Monoclinic AgFeF4 from first principles

The starting structure is that of LiFeF4 (P21/c), with Li replaced by Ag.

Method
VASP relaxed the atoms and the lattice in PBE+U, with PBE PAW potentials (F, Fe_pv, Ag), a 520 eV cutoff, Gaussian smearing of 0.05 eV, U = 5.3 eV on Fe d and 5×4×2 k-points along the computed cell's own vectors. r2SCAN was run once at that geometry, with no U, from the same starting spins. The spins are collinear and spin–orbit coupling is left out, so no moment has an orbital part. An atom's moment is the part within a sphere round it, so the atoms' moments needn't add up to the cell's. In a test, such moments on V to Ni lay typically 0.2 to 0.4 μB from measured ordered moments. In a test, a search of spin orders like the one below ended with antiparallel spins for three in four known antiferromagnets, and with parallel ones for seven in eight ferromagnets.

Computing times, on virtual CPUs of a shared Intel Xeon server
Method | k-points | Work | Runs | Total CPU time
PBE+U (VASP) | 5×4×2 | 1 cell of 24 atoms, relaxed | 16 | 5.7 h
r2SCAN (VASP) | 5×4×2 | 1 cell of 24 atoms, fixed geometry | 1 | 2.8 h
A total includes any relaxation, mostly from another method's geometry, and further runs for band edges, spin states, other properties or references, whose cells and meshes can differ.

The atoms moved far, or the cell changed much in shape, as it relaxed. So its bonds may not be those of the starting structure. The PBE+U formation energy is against the pure elements, each relaxed by the same method but with no U on Fe. It includes the fitted corrections of Wang et al. (2021) that the Materials Project uses: −0.462 eV for each F and −2.256 eV for each Fe. In a test on known compounds, such values lay typically 0.05 eV per atom from measured enthalpies, and over 0.18 in one case of ten. It doesn't show whether the crystal is stable against other compounds.

Results
Net spin moment of the 24-atom cell: PBE+U gives 0.00 μB, r2SCAN gives 0.00 μB
Formation energy: PBE+U gives −2.194 eV/atom
Volume: PBE+U gives 14.49 Å³ per atom

In PBE+U the state given has antiparallel spins that cancel, and a gap at the computed k-points. Its spins started with sizes of 5 μB on Fe. The cell was doubled to hold this order. The crystal was first relaxed from a start with parallel spins, and two other patterns of signs were then tried at that geometry. The lower lay 60 meV per atom of Fe below the first state, so it was relaxed in its turn and is the one given. The first had parallel spins, with a net moment of 20.00 μB for this cell. An order that wasn't tried may lie lower. The relaxation kept the symmetry of the atoms and their starting spins. Any distortions of under 0.02 Å were then averaged out.

Structure
The crystal is monoclinic (P21/c). Its 24-atom cell in extended XYZ format, in Å:
24
Lattice="0 5.1313 0 -1.9882 0 5.2892 10.3176 0 6.6315" pbc="T T T"
F -0.949 1.229 4.118
F 0.045 1.337 1.473
F 0.645 3.262 3.349
F -0.349 4.435 5.994
F 2.526 0.696 5.256
F 3.52 1.869 2.611
F 4.119 3.794 4.487
F 3.125 3.903 7.132
F 5.204 1.229 4.789
F 4.21 1.337 7.434
F 4.81 3.262 9.309
F 5.804 4.435 6.665
F 8.678 0.696 5.927
F 7.684 1.869 8.572
F 8.284 3.794 10.447
F 9.278 3.903 7.803
Fe -0.994 2.566 2.645
Fe 0 0 0
Fe 5.159 2.566 3.316
Fe 4.165 0 5.96
Ag 2.082 0 2.98
Ag 1.088 2.566 5.625
Ag 6.247 0 8.941
Ag 7.241 2.566 6.296

Spin moments in μB, in the same order of atoms:
PBE+U: 0.00 0.00 0.10 −0.10 0.10 −0.10 0.00 0.00 0.00 0.00 −0.10 0.10 −0.10 0.10 0.00 0.00 4.40 −4.40 −4.40 4.40 0.00 0.00 0.00 0.00
r2SCAN: 0.00 0.00 0.12 −0.12 0.12 −0.12 0.00 0.00 0.00 0.00 −0.12 0.12 −0.12 0.12 0.00 0.00 4.24 −4.24 −4.24 4.24 0.00 0.00 0.00 0.00